Relaxed structures: ScRu2As2

In ScRu2As2, a fraction x of the Ru atoms was replaced by Ir. Every composition used one cell of 10 atoms with 4 of these sites, and the atoms and the lattice relaxed.

ScRu2As2 (Fmmm), relaxed in r2SCAN (VASP):
{"group": "Fmmm", "cell": {"a": 5.839, "b": 5.841, "c": 9.8}, "sites": [["As", "8i", 0, 0, 0.3748], ["Ru", "8f", 0.25, 0.25, 0.25], ["Sc", "4a", 0, 0, 0]]}

ScRu2As2 (Fmmm), relaxed in PBEsol (GPAW):
{"group": "Fmmm", "cell": {"a": 5.804, "b": 5.807, "c": 9.777}, "sites": [["As", "8i", 0, 0, 0.3755], ["Ru", "8f", 0.25, 0.25, 0.25], ["Sc", "4a", 0, 0, 0]]}

Sc2IrRu3As4 (C222), unstable to distortion according to a learned potential, relaxed in PBEsol (GPAW):
{"group": "C222", "cell": {"a": 5.771, "b": 9.916, "c": 5.774}, "sites": [["As", "8l", 0.2457, 0.3719, 0.2459], ["Ir", "2d", 0, 0, 0.5], ["Ru", "2a", 0, 0, 0], ["Ru", "2b", 0, 0.5, 0], ["Ru", "2c", 0, 0.5, 0.5], ["Sc", "4k", 0.25, 0.25, 0.7486]]}

ScIrRuAs2 (F222), relaxed in r2SCAN (VASP):
{"group": "F222", "cell": {"a": 5.77, "b": 5.773, "c": 10.083}, "sites": [["As", "8g", 0, 0, 0.3802], ["Ir", "4d", 0.25, 0.25, 0.75], ["Ru", "4c", 0.25, 0.25, 0.25], ["Sc", "4a", 0, 0, 0]]}

ScIrRuAs2 (F222), relaxed in PBEsol (GPAW):
{"group": "F222", "cell": {"a": 5.735, "b": 5.736, "c": 10.076}, "sites": [["As", "8g", 0, 0, 0.3807], ["Ir", "4d", 0.25, 0.25, 0.75], ["Ru", "4c", 0.25, 0.25, 0.25], ["Sc", "4a", 0, 0, 0]]}

Sc2Ir3RuAs4 (C222), unstable to distortion according to a learned potential, relaxed in PBEsol (GPAW):
{"group": "C222", "cell": {"a": 5.697, "b": 10.26, "c": 5.699}, "sites": [["As", "8l", 0.2452, 0.367, 0.2547], ["Ir", "2a", 0, 0, 0], ["Ir", "2b", 0, 0.5, 0], ["Ir", "2d", 0, 0, 0.5], ["Ru", "2c", 0, 0.5, 0.5], ["Sc", "4k", 0.25, 0.25, 0.7532]]}

ScIr2As2 (Fmmm), relaxed in r2SCAN (VASP):
{"group": "Fmmm", "cell": {"a": 5.677, "b": 5.678, "c": 10.655}, "sites": [["As", "8i", 0, 0, 0.3835], ["Ir", "8f", 0.25, 0.25, 0.25], ["Sc", "4a", 0, 0, 0]]}

ScIr2As2 (started in Fmmm), relaxed in PBEsol (GPAW):
{"group": "I4/mmm", "cell": {"a": 3.984, "c": 10.673}, "sites": [["As", "4e", 0, 0, 0.3841], ["Ir", "4d", 0, 0.5, 0.25], ["Sc", "2a", 0, 0, 0]]}
